Relaxed structures: RbCuO

In RbCuO, one Cu atom in 12 was replaced by Zn or Cd. All runs used one cell of 36 atoms, in which the atoms and the lattice relaxed.

RbCuO (I4/mmm), relaxed in r2SCAN+D3(BJ)-ATM:
{"group": "I4/mmm", "cell": {"a": 9.418, "c": 5.786}, "sites": [["Cu", "8h", 0.1361, 0.1361, 0.5], ["O", "8j", 0, 0.2727, 0.5], ["Rb", "8i", 0, 0.3037, 0]]}

Zn substituting for Cu in RbCuO (I4/mmm), 1 in 12, relaxed in r2SCAN:
{"group": "Fmm2", "cell": {"a": 13.54, "b": 17.487, "c": 13.445}, "sites": [["Cu", "4a", 0, 0, 0.3629], ["Cu", "8c", 0, 0.1644, 0.8619], ["Cu", "8c", 0, 0.1667, 0.1344], ["Cu", "8d", 0.1339, 0, 0.4981], ["Cu", "16e", 0.1345, 0.1666, 0.9988], ["O", "8d", 0.134, 0, 0.3634], ["O", "8d", 0.1346, 0, 0.6335], ["O", "16e", 0.1345, 0.1665, 0.1344], ["O", "16e", 0.135, 0.1661, 0.8636], ["Rb", "8d", 0.1511, 0, 0.1524], ["Rb", "8d", 0.1567, 0, 0.8548], ["Rb", "16e", 0.1519, 0.1675, 0.3471], ["Rb", "16e", 0.1559, 0.1687, 0.6529], ["Zn", "4a", 0, 0, 0.6529]]}

Zn substituting for Cu in RbCuO (I4/mmm), 1 in 12, relaxed in PBEsol:
{"group": "Fmm2", "cell": {"a": 13.441, "b": 17.388, "c": 13.338}, "sites": [["Cu", "4a", 0, 0, 0.3631], ["Cu", "8c", 0, 0.1643, 0.8614], ["Cu", "8c", 0, 0.1667, 0.1348], ["Cu", "8d", 0.1344, 0, 0.4987], ["Cu", "16e", 0.1346, 0.1666, 0.9987], ["O", "8d", 0.1348, 0, 0.3632], ["O", "8d", 0.1355, 0, 0.6349], ["O", "16e", 0.1352, 0.1665, 0.1351], ["O", "16e", 0.1356, 0.166, 0.8626], ["Rb", "8d", 0.1503, 0, 0.1524], ["Rb", "8d", 0.1557, 0, 0.8553], ["Rb", "16e", 0.1518, 0.1675, 0.3475], ["Rb", "16e", 0.1557, 0.169, 0.6523], ["Zn", "4a", 0, 0, 0.6508]]}

Zn substituting for Cu in RbCuO (I4/mmm), 1 in 12, relaxed in r2SCAN+D3(BJ)-ATM:
{"group": "Fmm2", "cell": {"a": 13.46, "b": 17.366, "c": 13.354}, "sites": [["Cu", "4a", 0, 0, 0.3624], ["Cu", "8c", 0, 0.1642, 0.8609], ["Cu", "8c", 0, 0.1666, 0.1348], ["Cu", "8d", 0.1341, 0, 0.4985], ["Cu", "16e", 0.135, 0.1666, 0.9986], ["O", "8d", 0.1345, 0, 0.363], ["O", "8d", 0.1352, 0, 0.6345], ["O", "16e", 0.1351, 0.1665, 0.1349], ["O", "16e", 0.1356, 0.166, 0.8626], ["Rb", "8d", 0.1508, 0, 0.152], ["Rb", "8d", 0.1566, 0, 0.8555], ["Rb", "16e", 0.1517, 0.1674, 0.3475], ["Rb", "16e", 0.1556, 0.1686, 0.6523], ["Zn", "4a", 0, 0, 0.6556]]}

Cd substituting for Cu in RbCuO (I4/mmm), 1 in 12, spin-polarized, relaxed in r2SCAN:
{"group": "Fmm2", "cell": {"a": 13.748, "b": 17.431, "c": 13.384}, "sites": [["Cd", "4a", 0, 0, 0.6674], ["Cu", "4a", 0, 0, 0.3675], ["Cu", "8c", 0, 0.1632, 0.8597], ["Cu", "8c", 0, 0.1694, 0.1341], ["Cu", "8d", 0.1389, 0, 0.4999], ["Cu", "16e", 0.132, 0.1675, 0.9978], ["O", "8d", 0.1315, 0, 0.3646], ["O", "8d", 0.1547, 0, 0.6326], ["O", "16e", 0.1324, 0.1684, 0.1339], ["O", "16e", 0.1333, 0.1659, 0.8621], ["Rb", "8d", 0.1437, 0, 0.1518], ["Rb", "8d", 0.1638, 0, 0.8558], ["Rb", "16e", 0.1522, 0.1678, 0.3464], ["Rb", "16e", 0.1601, 0.1672, 0.6518]]}

Cd substituting for Cu in RbCuO (I4/mmm), 1 in 12, spin-polarized, relaxed in PBEsol:
{"group": "Fmm2", "cell": {"a": 13.643, "b": 17.333, "c": 13.275}, "sites": [["Cd", "4a", 0, 0, 0.6669], ["Cu", "4a", 0, 0, 0.368], ["Cu", "8c", 0, 0.1624, 0.8585], ["Cu", "8c", 0, 0.1691, 0.1341], ["Cu", "8d", 0.1394, 0, 0.5009], ["Cu", "16e", 0.1321, 0.1672, 0.9974], ["O", "8d", 0.1323, 0, 0.3648], ["O", "8d", 0.1546, 0, 0.6348], ["O", "16e", 0.1331, 0.1682, 0.1343], ["O", "16e", 0.1339, 0.1656, 0.8608], ["Rb", "8d", 0.1436, 0, 0.1525], ["Rb", "8d", 0.1627, 0, 0.8569], ["Rb", "16e", 0.1522, 0.1678, 0.3466], ["Rb", "16e", 0.1595, 0.1674, 0.651]]}

Cd substituting for Cu in RbCuO (I4/mmm), 1 in 12, spin-polarized, relaxed in r2SCAN+D3(BJ)-ATM:
{"group": "Fmm2", "cell": {"a": 13.681, "b": 17.317, "c": 13.291}, "sites": [["Cd", "4a", 0, 0, 0.6701], ["Cu", "4a", 0, 0, 0.3672], ["Cu", "8c", 0, 0.1628, 0.8584], ["Cu", "8c", 0, 0.1694, 0.1346], ["Cu", "8d", 0.1389, 0, 0.5005], ["Cu", "16e", 0.1323, 0.1674, 0.9976], ["O", "8d", 0.1319, 0, 0.3644], ["O", "8d", 0.155, 0, 0.6339], ["O", "16e", 0.1328, 0.1683, 0.1344], ["O", "16e", 0.1337, 0.1658, 0.8611], ["Rb", "8d", 0.1432, 0, 0.1514], ["Rb", "8d", 0.1641, 0, 0.8568], ["Rb", "16e", 0.1525, 0.1677, 0.3468], ["Rb", "16e", 0.1597, 0.1671, 0.6509]]}
